Crystal record: MgTl2Se4 (R-3m)

This crystal was modelled from MgIn2Se4 (R-3m) by replacing In by Tl.

Method
We optimised the atoms and lattice with plane-wave r2SCAN+D3(BJ) in our DFT code, keeping the symmetry. We then ran the hybrid HSE06+D3(BJ) (VASP) on the result. For comparison we relaxed it with rVV10 (our DFT code).

Computing times, on virtual CPUs of a shared AMD EPYC server
Method | k-points | One run
r2SCAN+D3(BJ) (our DFT code) | 7×7×7 | 68 s on 1 CPU
r2SCAN+D3(BJ) (VASP) | 7×7×7 | not given
rVV10 (our DFT code) | 7×7×7 | 46 s on 1 CPU
r2SCAN+rVV10 (VASP) | 7×7×7 | not given
mTASK (VASP) | 7×7×7 | not given
M06-SX (VASP) | 4×4×4 | not given
HSE06+D3(BJ) (VASP) | 4×4×4 | not given
One run is the wall time to compute the 7-atom cell from scratch, at fixed geometry with those k-points, plus any analysis of its bands, orbitals and charges, which differs between methods.

Spin-orbit coupling is left out of the properties listed below, though the crystal holds Tl.

Structure
data_MgTl2Se4
_symmetry_space_group_name_H-M 'R-3m'
_symmetry_Int_Tables_number 166
_cell_length_a 4.127
_cell_length_b 4.127
_cell_length_c 40.043
_cell_angle_alpha 90
_cell_angle_beta 90
_cell_angle_gamma 120
loop_
_atom_site_label
_atom_site_fract_x
_atom_site_fract_y
_atom_site_fract_z
Mg1 0 0 0
Se1 0 0 0.1289
Se2 0 0 0.3007
Tl1 0 0 0.2365

Mg has 6 Se at 2.72 Å; Tl has 4 Se at 2.57 to 2.71 Å.

Stability
At 0 K, r2SCAN+D3(BJ) finds no imaginary vibration at the zone centre, though the machine-learned potential PET-OMAD-S+D3(BJ) finds a vibration that is very soft or unstable.

Properties
Band gap (eV): r2SCAN+D3(BJ) gives 0.21, HSE06+D3(BJ) gives 0.66, rVV10 gives 0.00
Formation energy (eV/atom): r2SCAN+D3(BJ) gives −0.594, rVV10 gives −0.436
Volume per atom (Å³): r2SCAN+D3(BJ) gives 28.13, rVV10 gives 29.47
Bulk modulus (GPa): rVV10 gives 32
Shear modulus (GPa): rVV10 gives 11
Highest TO phonon at Γ (cm⁻¹): r2SCAN+D3(BJ) gives 253, rVV10 gives 222

The r2SCAN+D3(BJ) gap is so narrow that the bands may be crossed or inverted. The hybrid M06-SX in the program VASP disagrees on the band gap, giving 0.95 eV.